Relaxed structures: PdAu12In6

Films of PdAu12In6 were cut with (0001) or (11-20) faces. Each has the bulk's composition, and bare surfaces. Indices refer to the conventional cell of the ordered crystal (R-3). The in-plane lattice was held at the bulk's, and all atoms relaxed.

PdAu12In6 (R-3), relaxed in PBEsol:
{"group": "R-3", "cell": {"a": 10.137, "c": 11.983}, "sites": [["Au", "18f", 0.0598, 0.2035, 0.4076], ["Au", "18f", 0.0772, 0.8943, 0.7987], ["In", "18f", 0.0254, 0.5976, 0.7196], ["Pd", "3a", 0, 0, 0]]}

PdAu12In6 (R-3), relaxed in r2SCAN+SOC:
{"group": "R-3", "cell": {"a": 10.241, "c": 12.024}, "sites": [["Au", "18f", 0.0536, 0.2017, 0.408], ["Au", "18f", 0.0857, 0.9036, 0.7985], ["In", "18f", 0.0219, 0.6023, 0.718], ["Pd", "3a", 0, 0, 0]]}

The (0001) surface of PdAu12In6 (R-3), 8.0 Å film, relaxed in r2SCAN:
38
Lattice="10.248 0 0 -5.124 8.875 0 0 0 20.1578" pbc="T T F"
Au 8.683 0.419 7.285
Au 1.145 1.146 7.285
In 2.013 3.809 7.288
In -2.831 5.227 7.288
Au 5.544 7.311 7.285
In 0.819 8.713 7.288
Au 3.961 1.819 7.408
Au 6.692 2.521 7.408
In -0.83 3.116 7.431
Au 4.718 4.535 7.408
In 2.84 6.598 7.431
In -2.01 8.035 7.431
Pd 0 5.917 7.56
Au 7.543 0.694 9.947
Au 1.953 1.995 9.947
Au 1.183 4.731 9.912
Au -1.618 5.485 9.912
Au 5.875 6.186 9.947
Au 0.436 7.534 9.912
Au 4.688 1.341 10.245
Au -0.751 2.689 10.21
Au 6.742 3.39 10.245
Au 3.941 4.144 10.245
Au 3.171 6.88 10.21
Au -2.419 8.181 10.21
Pd 5.124 2.958 12.598
In 7.134 0.84 12.726
In 2.284 2.277 12.726
In 5.954 5.759 12.726
Au 0.406 4.34 12.75
Au -1.568 6.354 12.75
Au 1.163 7.056 12.75
In 4.305 0.162 12.87
Au -0.42 1.564 12.872
In 7.955 3.648 12.87
In 3.111 5.066 12.87
Au 3.979 7.729 12.872
Au -3.559 8.456 12.872

The (0001) surface of PdAu12In6 (R-3), 8.0 Å film, relaxed in PBEsol:
38
Lattice="10.1376 0 0 -5.0688 8.7794 0 0 0 20.1578" pbc="T T F"
Au 8.594 0.42 7.274
Au 1.136 1.126 7.274
In 1.988 3.78 7.289
In -2.79 5.168 7.289
Au 5.476 7.233 7.274
In 0.801 8.611 7.289
Au 3.911 1.805 7.474
Au 6.619 2.485 7.474
In -0.813 3.084 7.543
Au 4.676 4.49 7.474
In 2.804 6.533 7.543
In -1.991 7.941 7.543
Pd 0 5.853 7.591
Au 7.467 0.695 9.874
Au 1.937 1.966 9.874
Au 1.175 4.691 9.923
Au -1.594 5.416 9.923
Au 5.803 6.119 9.874
Au 0.418 7.452 9.923
Au 4.65 1.328 10.235
Au 6.662 3.363 10.235
Au 3.894 4.088 10.235
Au -0.734 2.66 10.284
Au 3.132 6.814 10.284
Au -2.398 8.085 10.284
In 7.06 0.838 12.615
In 2.265 2.246 12.615
Pd 5.069 2.926 12.567
In 5.882 5.695 12.615
Au 0.393 4.29 12.684
Au -1.55 6.294 12.684
Au 1.157 6.974 12.684
In 4.267 0.168 12.869
Au -0.407 1.547 12.884
In 7.858 3.612 12.869
In 3.081 5 12.869
Au 3.933 7.653 12.884
Au -3.526 8.359 12.884

The (0001) surface of PdAu12In6 (R-3), 8.0 Å film, relaxed in r2SCAN+SOC:
38
Lattice="10.2407 0 0 -5.1203 8.8687 0 0 0 20.1578" pbc="T T F"
Au 8.683 0.422 7.314
Au 1.144 1.138 7.314
In 2.014 3.799 7.309
In -2.837 5.225 7.309
Au 5.534 7.309 7.314
In 0.823 8.713 7.309
Au 3.961 1.821 7.423
Au 6.683 2.519 7.423
In -0.834 3.112 7.429
Au 4.717 4.528 7.423
In 2.842 6.591 7.429
In -2.008 8.034 7.429
Pd 0 5.912 7.575
Au 7.532 0.698 9.947
Au 1.958 1.997 9.947
Au 1.18 4.727 9.921
Au -1.617 5.484 9.921
Au 5.871 6.174 9.947
Au 0.437 7.527 9.921
Au 4.683 1.342 10.236
Au -0.75 2.694 10.211
Au 6.737 3.385 10.236
Au 3.941 4.142 10.236
Au 3.162 6.872 10.211
Au -2.412 8.171 10.211
Pd 5.12 2.956 12.582
In 7.129 0.834 12.729
In 2.278 2.278 12.729
Au 0.403 4.341 12.734
In 5.954 5.756 12.729
Au -1.563 6.349 12.734
Au 1.16 7.048 12.734
In 4.297 0.156 12.849
Au -0.414 1.56 12.843
In 7.957 3.643 12.849
In 3.107 5.07 12.849
Au 3.976 7.73 12.843
Au -3.562 8.447 12.843
